Relaxed structures: GaAsS4

Hydrostatic pressure was applied to GaAsS4. The atoms and the lattice relaxed at each pressure.

GaAsS4 (I-4), relaxed in AM05 (VASP):
{"group": "I-4", "cell": {"a": 5.719, "c": 9.001}, "sites": [["As", "2d", 0, 0.5, 0.75], ["Ga", "2a", 0, 0, 0], ["S", "8g", 0.2276, 0.734, 0.8771]]}

GaAsS4 (I-4), relaxed in vdW-DF3-opt2 (Quantum ESPRESSO) (doubtful: it relaxed to a cell whose proportions differ from the given one's by over 8%):
{"group": "I-4", "cell": {"a": 5.43, "c": 9.375}, "sites": [["As", "2d", 0, 0.5, 0.75], ["Ga", "2a", 0, 0, 0], ["S", "8g", 0.2322, 0.2471, 0.6221]]}

GaAsS4 (I-4), relaxed in rev-vdW-DF2 (CP2K):
{"group": "I-4", "cell": {"a": 5.471, "c": 9.381}, "sites": [["As", "2d", 0, 0.5, 0.75], ["Ga", "2a", 0, 0, 0], ["S", "8g", 0.2317, 0.2492, 0.6227]]}

GaAsS4 (I-4), at 1.5 GPa, relaxed in r2SCAN (our DFT code):
{"group": "I-4", "cell": {"a": 5.457, "c": 9.173}, "sites": [["As", "2d", 0, 0.5, 0.75], ["Ga", "2a", 0, 0, 0], ["S", "8g", 0.2324, 0.2554, 0.6235]]}

GaAsS4 (I-4), at 1.5 GPa, relaxed in PBEsol (our DFT code):
{"group": "I-4", "cell": {"a": 5.297, "c": 9.261}, "sites": [["As", "2d", 0, 0.5, 0.75], ["Ga", "2a", 0, 0, 0], ["S", "8g", 0.2298, 0.2412, 0.6215]]}

GaAsS4 (I-4), at 1.5 GPa, relaxed in AM05 (VASP):
{"group": "I-4", "cell": {"a": 5.459, "c": 9.112}, "sites": [["As", "2d", 0, 0.5, 0.75], ["Ga", "2a", 0, 0, 0], ["S", "8g", 0.2322, 0.2539, 0.6224]]}

GaAsS4 (I-4), at 1.5 GPa, relaxed in vdW-DF3-opt2 (Quantum ESPRESSO):
{"group": "I-4", "cell": {"a": 5.246, "c": 9.49}, "sites": [["As", "2d", 0, 0.5, 0.75], ["Ga", "2a", 0, 0, 0], ["S", "8g", 0.2315, 0.2345, 0.6217]]}

GaAsS4 (I-4), at 1.5 GPa, relaxed in rev-vdW-DF2 (CP2K):
{"group": "I-4", "cell": {"a": 5.279, "c": 9.499}, "sites": [["As", "2d", 0, 0.5, 0.75], ["Ga", "2a", 0, 0, 0], ["S", "8g", 0.2308, 0.2363, 0.6223]]}

GaAsS4 (I-4), at 3 GPa, relaxed in r2SCAN (our DFT code):
{"group": "I-4", "cell": {"a": 5.294, "c": 9.286}, "sites": [["As", "2d", 0, 0.5, 0.75], ["Ga", "2a", 0, 0, 0], ["S", "8g", 0.2319, 0.2447, 0.6234]]}

GaAsS4 (I-4), at 3 GPa, relaxed in PBEsol (our DFT code):
{"group": "I-4", "cell": {"a": 5.144, "c": 9.358}, "sites": [["As", "2d", 0, 0.5, 0.75], ["Ga", "2a", 0, 0, 0], ["S", "8g", 0.229, 0.2303, 0.6211]]}

GaAsS4 (I-4), at 3 GPa, relaxed in AM05 (VASP):
{"group": "I-4", "cell": {"a": 5.254, "c": 9.259}, "sites": [["As", "2d", 0, 0.5, 0.75], ["Ga", "2a", 0, 0, 0], ["S", "8g", 0.2308, 0.2397, 0.6219]]}

GaAsS4 (I-4), at 3 GPa, relaxed in vdW-DF3-opt2 (Quantum ESPRESSO):
{"group": "I-4", "cell": {"a": 5.134, "c": 9.519}, "sites": [["As", "2d", 0, 0.5, 0.75], ["Ga", "2a", 0, 0, 0], ["S", "8g", 0.2265, 0.7686, 0.3785]]}

GaAsS4 (I-4), at 3 GPa, relaxed in rev-vdW-DF2 (CP2K):
{"group": "I-4", "cell": {"a": 5.164, "c": 9.528}, "sites": [["As", "2d", 0, 0.5, 0.75], ["Ga", "2a", 0, 0, 0], ["S", "8g", 0.2281, 0.7693, 0.3779]]}

GaAsS4 (I-4), at 4.5 GPa, relaxed in r2SCAN (our DFT code):
{"group": "I-4", "cell": {"a": 5.177, "c": 9.35}, "sites": [["As", "2d", 0, 0.5, 0.75], ["Ga", "2a", 0, 0, 0], ["S", "8g", 0.2317, 0.2368, 0.6233]]}

GaAsS4 (I-4), at 4.5 GPa, relaxed in PBEsol (our DFT code):
{"group": "I-4", "cell": {"a": 5.046, "c": 9.381}, "sites": [["As", "2d", 0, 0.5, 0.75], ["Ga", "2a", 0, 0, 0], ["S", "8g", 0.223, 0.7711, 0.379]]}

GaAsS4 (I-4), at 4.5 GPa, relaxed in AM05 (VASP):
{"group": "I-4", "cell": {"a": 5.119, "c": 9.333}, "sites": [["As", "2d", 0, 0.5, 0.75], ["Ga", "2a", 0, 0, 0], ["S", "8g", 0.23, 0.7698, 0.3784]]}

GaAsS4 (I-4), at 4.5 GPa, relaxed in vdW-DF3-opt2 (Quantum ESPRESSO):
{"group": "I-4", "cell": {"a": 5.054, "c": 9.512}, "sites": [["As", "2d", 0, 0.5, 0.75], ["Ga", "2a", 0, 0, 0], ["S", "8g", 0.2206, 0.7683, 0.3786]]}

GaAsS4 (I-4), at 4.5 GPa, relaxed in rev-vdW-DF2 (CP2K):
{"group": "I-4", "cell": {"a": 5.086, "c": 9.511}, "sites": [["As", "2d", 0, 0.5, 0.75], ["Ga", "2a", 0, 0, 0], ["S", "8g", 0.2223, 0.7691, 0.378]]}
